Relaxed structures: TiTaNbIr

One point defect at a time was put into TiTaNbIr: Ti vacancy; Ta vacancy; Nb-on-Ta antisite. The perfect cell has 32 atoms. Its lattice was held, and the atoms relaxed.

TiTaNbIr (F-43m), relaxed in r2SCAN+SOC:
{"group": "F-43m", "cell": {"a": 6.368}, "sites": [["Ir", "4c", 0.25, 0.25, 0.25], ["Nb", "4d", 0.25, 0.25, 0.75], ["Ta", "4b", 0, 0, 0.5], ["Ti", "4a", 0, 0, 0]]}

A neutral Ti vacancy in TiTaNbIr (F-43m), 32-atom cell, relaxed in r2SCAN:
{"group": "F-43m", "cell": {"a": 12.736}, "sites": [["Ir", "16e", 0.128, 0.128, 0.872], ["Ir", "16e", 0.1282, 0.1282, 0.3718], ["Nb", "16e", 0.1158, 0.1158, 0.1158], ["Nb", "16e", 0.124, 0.124, 0.624], ["Ta", "4c", 0.25, 0.25, 0.25], ["Ta", "4d", 0.25, 0.25, 0.75], ["Ta", "24f", 0, 0, 0.2519], ["Ti", "4b", 0, 0, 0.5], ["Ti", "24g", 0.0007, 0.25, 0.25]]}

A neutral Ti vacancy in TiTaNbIr (F-43m), 32-atom cell, relaxed in PBEsol:
{"group": "F-43m", "cell": {"a": 12.652}, "sites": [["Ir", "16e", 0.1274, 0.1274, 0.8726], ["Ir", "16e", 0.1277, 0.1277, 0.3723], ["Nb", "16e", 0.1169, 0.1169, 0.1169], ["Nb", "16e", 0.1242, 0.1242, 0.6242], ["Ta", "4c", 0.25, 0.25, 0.25], ["Ta", "4d", 0.25, 0.25, 0.75], ["Ta", "24f", 0, 0, 0.2515], ["Ti", "4b", 0, 0, 0.5], ["Ti", "24g", 0.0007, 0.25, 0.25]]}

A neutral Ti vacancy in TiTaNbIr (F-43m), 32-atom cell, relaxed in r2SCAN+SOC:
{"group": "F-43m", "cell": {"a": 12.736}, "sites": [["Ir", "16e", 0.1278, 0.1278, 0.8722], ["Ir", "16e", 0.128, 0.128, 0.372], ["Nb", "16e", 0.1162, 0.1162, 0.1162], ["Nb", "16e", 0.124, 0.124, 0.624], ["Ta", "4c", 0.25, 0.25, 0.25], ["Ta", "4d", 0.25, 0.25, 0.75], ["Ta", "24f", 0, 0, 0.2517], ["Ti", "4b", 0, 0, 0.5], ["Ti", "24g", 0.0008, 0.25, 0.25]]}

A neutral Ta vacancy in TiTaNbIr (F-43m), 32-atom cell, relaxed in r2SCAN:
{"group": "F-43m", "cell": {"a": 12.736}, "sites": [["Ir", "16e", 0.121, 0.121, 0.879], ["Ir", "16e", 0.1215, 0.1215, 0.3785], ["Nb", "16e", 0.1264, 0.1264, 0.1264], ["Nb", "16e", 0.139, 0.139, 0.639], ["Ta", "4c", 0.25, 0.25, 0.25], ["Ta", "24f", 0, 0, 0.2511], ["Ti", "4a", 0, 0, 0], ["Ti", "4b", 0, 0, 0.5], ["Ti", "24g", 0.0029, 0.25, 0.25]]}

A neutral Ta vacancy in TiTaNbIr (F-43m), 32-atom cell, relaxed in PBEsol:
{"group": "F-43m", "cell": {"a": 12.652}, "sites": [["Ir", "16e", 0.1213, 0.1213, 0.8787], ["Ir", "16e", 0.122, 0.122, 0.378], ["Nb", "16e", 0.1262, 0.1262, 0.1262], ["Nb", "16e", 0.1389, 0.1389, 0.6389], ["Ta", "4c", 0.25, 0.25, 0.25], ["Ta", "24f", 0, 0, 0.2512], ["Ti", "4a", 0, 0, 0], ["Ti", "4b", 0, 0, 0.5], ["Ti", "24g", 0.0027, 0.25, 0.25]]}

A neutral Ta vacancy in TiTaNbIr (F-43m), 32-atom cell, relaxed in r2SCAN+SOC:
{"group": "F-43m", "cell": {"a": 12.736}, "sites": [["Ir", "16e", 0.1211, 0.1211, 0.8789], ["Ir", "16e", 0.1216, 0.1216, 0.3784], ["Nb", "16e", 0.1264, 0.1264, 0.1264], ["Nb", "16e", 0.1391, 0.1391, 0.6391], ["Ta", "4c", 0.25, 0.25, 0.25], ["Ta", "24f", 0, 0, 0.251], ["Ti", "4a", 0, 0, 0], ["Ti", "4b", 0, 0, 0.5], ["Ti", "24g", 0.0031, 0.25, 0.25]]}

A neutral Nb-on-Ta antisite in TiTaNbIr (F-43m), 32-atom cell, relaxed in r2SCAN:
{"group": "F-43m", "cell": {"a": 12.736}, "sites": [["Ir", "16e", 0.1245, 0.1245, 0.8755], ["Ir", "16e", 0.1249, 0.1249, 0.3751], ["Nb", "4d", 0.25, 0.25, 0.75], ["Nb", "16e", 0.1251, 0.1251, 0.1251], ["Nb", "16e", 0.1254, 0.1254, 0.6254], ["Ta", "4c", 0.25, 0.25, 0.25], ["Ta", "24f", 0, 0, 0.25], ["Ti", "4a", 0, 0, 0], ["Ti", "4b", 0, 0, 0.5], ["Ti", "24g", 0.0003, 0.25, 0.25]]}

A neutral Nb-on-Ta antisite in TiTaNbIr (F-43m), 32-atom cell, relaxed in PBEsol:
{"group": "F-43m", "cell": {"a": 12.652}, "sites": [["Ir", "16e", 0.1246, 0.1246, 0.8754], ["Ir", "16e", 0.1249, 0.1249, 0.3751], ["Nb", "4d", 0.25, 0.25, 0.75], ["Nb", "16e", 0.1251, 0.1251, 0.1251], ["Nb", "16e", 0.1255, 0.1255, 0.6255], ["Ta", "4c", 0.25, 0.25, 0.25], ["Ta", "24f", 0, 0, 0.25], ["Ti", "4a", 0, 0, 0], ["Ti", "4b", 0, 0, 0.5], ["Ti", "24g", 0.0002, 0.25, 0.25]]}

A neutral Nb-on-Ta antisite in TiTaNbIr (F-43m), 32-atom cell, relaxed in r2SCAN+SOC:
{"group": "F-43m", "cell": {"a": 12.736}, "sites": [["Ir", "16e", 0.1244, 0.1244, 0.8756], ["Ir", "16e", 0.1249, 0.1249, 0.3751], ["Nb", "4d", 0.25, 0.25, 0.75], ["Nb", "16e", 0.1251, 0.1251, 0.1251], ["Nb", "16e", 0.1255, 0.1255, 0.6255], ["Ta", "4c", 0.25, 0.25, 0.25], ["Ta", "24f", 0, 0, 0.25], ["Ti", "4a", 0, 0, 0], ["Ti", "4b", 0, 0, 0.5], ["Ti", "24g", 0.0004, 0.25, 0.25]]}
